Relaxed structures: MgZnGeO4

In MgZnGeO4, one O atom in 16 (next to 1 Ge, 1 Mg and 2 Zn) was replaced by N or F. All runs used one cell of 28 atoms, in which the atoms and the lattice relaxed.

N substituting for O (next to 1 Ge, 1 Mg and 2 Zn) in MgZnGeO4 (Imma), 1 in 16, spin-polarized, relaxed in PBEsol (Quantum ESPRESSO):
28
Lattice="0 5.8791 0.0203 5.8695 0 0 0 -0.0292 -8.594" pbc="T T T"
Ge 0 2.897 -8.573
Mg 2.935 4.424 -7.38
O 0 0.006 -6.729
N 0 2.813 -6.694
Zn 1.444 1.462 -6.44
Zn 4.425 1.462 -6.44
O 2.935 0.095 -6.17
O 2.935 2.867 -6.166
Mg 0 4.396 -5.447
Ge 2.935 -0.001 -4.286
O 1.629 1.462 -4.279
O 4.24 1.462 -4.279
Ge 2.935 2.933 -4.279
O 1.639 4.407 -4.291
O 4.231 4.407 -4.291
Mg 0 1.469 -3.078
O 2.935 2.985 -2.421
O 2.935 5.807 -2.412
Zn 1.472 4.4 -2.12
Zn 4.397 4.4 -2.12
O 0 5.805 -1.868
O 0 2.989 -1.843
Mg 2.935 1.448 -1.207
O 1.321 1.425 -0.022
O 4.549 1.425 -0.022
O 1.322 4.42 0.005
O 4.547 4.42 0.005
Ge 0 5.869 0.004

F substituting for O (next to 1 Ge, 1 Mg and 2 Zn) in MgZnGeO4 (Imma), 1 in 16, spin-polarized, relaxed in PBEsol (Quantum ESPRESSO):
28
Lattice="0 5.9316 0.011 5.9562 0 0 0 -0.0159 -8.5561" pbc="T T T"
O 1.342 1.413 -8.552
O 4.614 1.413 -8.552
O 1.328 4.485 -8.543
O 4.629 4.485 -8.543
Mg 2.978 4.438 -7.381
O 0 0.103 -6.671
Zn 1.547 1.417 -6.464
Zn 4.409 1.417 -6.464
F 0 2.881 -6.153
O 2.978 2.871 -6.17
O 2.978 0.013 -6.148
Mg 0 4.584 -5.339
O 1.675 1.455 -4.289
O 4.281 1.455 -4.289
Ge 2.978 2.943 -4.281
O 1.68 4.447 -4.279
O 4.276 4.447 -4.279
Ge 2.978 5.92 -4.268
Mg 0 1.478 -3.152
O 2.978 3.016 -2.411
O 2.978 5.859 -2.409
Zn 1.504 4.473 -2.147
Zn 4.452 4.473 -2.147
O 0 3.051 -1.991
O 0 5.881 -1.887
Mg 2.978 1.45 -1.206
Ge 0 2.949 -0.157
Ge 0 5.918 -0.002
